BaLa2CaS5 (I4/mcm)

BaLa2CaS5 was modelled from BaLa2ZnS5 (I4/mcm) by replacing Zn by Ca.

r2SCAN: meta-GGA DFT (VASP), gave the structure
HSE06: hybrid DFT (VASP), at the r2SCAN geometry
PBEsol: plane-wave DFT (VASP), relaxed for itself
PET-OMat-S: machine-learned potential, relaxed for itself

Computing times, on virtual CPUs of a shared Intel Xeon server
Method | k-points | One run
r2SCAN (VASP) | 5×5×5 | 19 min on 16 CPUs
PBEsol (VASP) | 5×5×5 | 5 min on 16 CPUs
HSE06 (VASP) | 3×3×3 | 48 min on 16 CPUs
PET-OMat-S | n/a | under 1 s on 1 CPU
One run is the wall time to compute the 18-atom cell from scratch, at fixed geometry with those k-points, plus any analysis of its bands, orbitals and charges, which differs between methods.

A machine-learned potential finds that this structure, once disturbed, distorts and gains at least 26 meV per atom. The formation energy's elemental references include the S8 molecule.

Property | Method and value
Band gap (eV) | r2SCAN gives 1.59, HSE06 gives 2.07, PBEsol gives 1.06
Formation energy (eV/atom) | r2SCAN gives −2.350, PBEsol gives −2.073, PET-OMat-S gives −2.033
Volume per atom (Å³) | r2SCAN gives 26.73, PBEsol gives 25.52, PET-OMat-S gives 26.88

In r2SCAN the gap is direct; the valence edge is mainly S p; the conduction edge is mainly La d.

At 0 K, PET-OMat-S finds it unstable against strain.

The crystal is tetragonal (I4/mcm). Its primitive cell in extended XYZ format, in Å:
18
Lattice="-4.0321 4.0321 7.3987 4.0321 -4.0321 7.3987 4.0321 4.0321 -7.3987" pbc="T T T"
S 0 0 0
S 0 0 7.399
S 5.329 1.297 -1.9
S -1.297 2.735 9.299
S 2.735 1.297 5.499
S 1.297 2.735 1.9
S -1.297 2.735 5.499
S 5.329 1.297 1.9
S 1.297 2.735 -1.9
S 2.735 1.297 9.299
Ca 0 4.032 3.699
Ca 4.032 0 3.699
Ba 0 0 3.699
Ba 0 0 11.098
La 1.304 5.336 0
La 2.729 -1.304 7.399
La 2.729 1.304 0
La 1.304 2.729 7.399

La has 8 S at 2.78 to 3.22 Å.